NbMnFeAl (F-43m)

The starting structure is a calculated one from the Open Quantum Materials Database.

We optimised the atoms and lattice with plane-wave PBEsol in our DFT code, keeping the symmetry. We then ran r2SCAN+SOC (VASP) and r2SCAN (GPAW) on the result. For comparison we relaxed it with the machine-learned potential SevenNet-0.

Computing times, on virtual CPUs of a shared AMD EPYC server
Method | k-points | One run
PBEsol (our DFT code) | 11×11×11 | 37 s on 1 CPU
r2SCAN+SOC (VASP) | 11×11×11 | not given
r2SCAN (GPAW) | 11×11×11 | not given
TASK (VASP) | 11×11×11 | not given
SevenNet-0 | n/a | under 1 s on 1 CPU
PBEsol+DMFT (w2dynamics) | 10×10×10 | not given
One run is the wall time to compute the 4-atom cell from scratch, at fixed geometry with those k-points, plus any analysis of its bands, orbitals and charges, which differs between methods. DMFT's k-points and times are for primitive cells, which can have fewer atoms, and one run covers its bands and all the iterations of its loop.

The formation energy's elemental references include antiferromagnetic fcc Mn. The density of states is a broadened average over interpolated bands, and can be 20% or more from the value at the Fermi level itself. The spins were started parallel, and another order may lie lower.

The crystal is cubic (F-43m). Its primitive cell in extended XYZ format, in Å:
4
Lattice="0 2.943 2.943 2.943 0 2.943 2.943 2.943 0" pbc="T T T"
Al 2.943 2.943 2.943
Mn 4.415 4.415 4.415
Fe 1.472 1.472 1.472
Nb 0 0 0

At 0 K, PBEsol finds no imaginary vibration at the zone centre.

Formation energy (eV/atom): PBEsol gives −0.318, SevenNet-0 gives −0.362
Spin moment per atom (μB): PBEsol gives 0.24, r2SCAN+SOC gives 1.12, r2SCAN gives 1.10
Volume per atom (Å³): PBEsol gives 12.75, SevenNet-0 gives 13.36
Bulk modulus (GPa): PBEsol gives 216, SevenNet-0 gives 210
Density of states at E_F (states/eV per atom): PBEsol gives 0.92, r2SCAN+SOC gives 0.76, r2SCAN gives 0.79
Shear modulus (GPa): PBEsol gives 114, SevenNet-0 gives 76

It has no band gap in PBEsol, and the states at the Fermi level are mainly Mn d and Fe d. TASK in the program VASP disagrees on the density of states at E_F, giving 0.30 states/eV per atom. The hybrid HSE06 in our DFT code has no result, as its electronic state failed the program's own checks. The hybrid HISS in our DFT code has no result, as its electronic state failed the program's own checks. Dynamical mean-field theory (PBEsol+DMFT in w2dynamics; U = 6.6 eV and J = 0.82 eV on Fe d; U = 6 eV and J = 0.76 eV on Mn d; U = 3 eV and J = 0.48 eV on Nb d) describes the paramagnet at 600 K. Such results depend on U and J. The paramagnet is a Fermi liquid. It has a mass enhancement of 1.6 and unscreened d moments of up to 0.8 μB.